Tetragonal Yb4Ni8Sn3Pb from first principles

Yb4Ni8Sn3Pb was built from YbNi2Sn (Fm-3m) by rearranging the Sn and Yb atoms into a pattern of space group Pm-3m, then replacing 25% of the Sn by Pb in an ordered pattern. Relaxed with r2SCAN (VASP) in place of r2SCAN (our DFT code), this cell has proportions that differ by 3%, so its geometry is uncertain.

How was it computed?
We optimised the atoms and lattice with plane-wave r2SCAN in our DFT code, keeping the symmetry. For comparison we relaxed it with the hybrid HSE06 (our DFT code) and PBEsol (our DFT code).

Computing times, on virtual CPUs of a shared AMD EPYC server
Method | k-points | One run
r2SCAN (our DFT code) | 5×5×5 | 2 min on 2 CPUs
r2SCAN (VASP) | 5×5×5 | not given
PBEsol (our DFT code) | 5×5×5 | 49 s on 2 CPUs
TPSS (VASP) | 5×5×5 | not given
rMS-RPBEl (VASP) | 5×5×5 | not given
HISS (our DFT code) | 5×5×5 | 4.2 min on 12 CPUs
HSE06 (our DFT code) | 5×5×5 | 2.7 min on 16 CPUs
One run is the wall time to compute the 16-atom cell from scratch, at fixed geometry with those k-points, plus any analysis of its bands, orbitals and charges, which differs between methods.

The properties listed below are for a state with no moment on Ni. r2SCAN (VASP): With the Yb_2 pseudopotential, volumes can be far from those in all-electron runs with the same functional: YbO's is 5% smaller and YbF2's over 10% smaller, while YbS's is 4% larger. HSE06 tends to make a metal's bands too wide and its moments too large, so a GGA is often nearer to measurement. The density of states is a broadened average over interpolated bands, and can be 20% or more from the value at the Fermi level itself. A review of the runs doubts the density of states from PBEsol (our DFT code) and r2SCAN (our DFT code), as the average over energy may be far from the value at the Fermi level itself, and can even change the other way.

Where are the atoms?
data_Yb4Ni8Sn3Pb
_symmetry_space_group_name_H-M 'P4/mmm'
_symmetry_Int_Tables_number 123
_cell_length_a 6.437
_cell_length_b 6.437
_cell_length_c 6.594
_cell_angle_alpha 90
_cell_angle_beta 90
_cell_angle_gamma 90
loop_
_atom_site_label
_atom_site_fract_x
_atom_site_fract_y
_atom_site_fract_z
Ni1 0.27 0.27 0.2184
Pb1 0.5 0.5 0.5
Sn1 0 0.5 0
Yb1 0 0 0.5
Yb2 0 0 0
Yb3 0 0.5 0.5
Sn2 0.5 0.5 0

What does the calculation predict?
Property | r2SCAN | HSE06 | PBEsol
Formation energy (eV/atom) | −0.150 | −0.114 | −0.200
Volume per atom (Å³) | 17.08 | 17.77 | 16.68
Density of states within 0.4 eV of E_F (states/eV per atom) | 3.64 | 0.49 | 3.64

It has no band gap in r2SCAN. It has none in HISS or HSE06 either. In VASP, r2SCAN gives a formation energy of −0.207 eV/atom, a volume per atom of 16.71 Å³ and a density of states within 0.4 eV of E_F of 0.57 states/eV per atom.

What is known of its stability?
At 0 K, the machine-learned potential PET-OMat-S finds no imaginary vibration at the zone centre.